Relaxed structures: TaVO4

In TaVO4, the spins of the V atoms were started parallel, alternating in sign from one plane of V to the next, or absent. The atoms, the lattice and the sizes of the moments relaxed in each state.

TaVO4 (P-421m), spins ferromagnetic, relaxed in PBEsol (VASP):
{"group": "P-42_1m", "cell": {"a": 4.677, "c": 5.951}, "sites": [["O", "4e", 0.198, 0.698, 0.6231], ["O", "4e", 0.205, 0.705, 0.1259], ["Ta", "2c", 0, 0.5, 0.3621], ["V", "2c", 0, 0.5, 0.883]]}

TaVO4 (P-421m), spins alternating (100) planes, relaxed in PBEsol (VASP):
{"group": "P-42_1m", "cell": {"a": 4.68, "c": 5.948}, "sites": [["O", "4e", 0.1976, 0.6976, 0.376], ["O", "4e", 0.205, 0.705, 0.8729], ["Ta", "2c", 0, 0.5, 0.6381], ["V", "2c", 0, 0.5, 0.1196]]}

TaVO4 (P-421m), no spin, relaxed in PBEsol (VASP):
{"group": "P-42_1m", "cell": {"a": 4.705, "c": 5.794}, "sites": [["O", "4e", 0.1994, 0.6994, 0.6283], ["O", "4e", 0.2081, 0.7081, 0.1189], ["Ta", "2c", 0, 0.5, 0.3628], ["V", "2c", 0, 0.5, 0.8856]]}
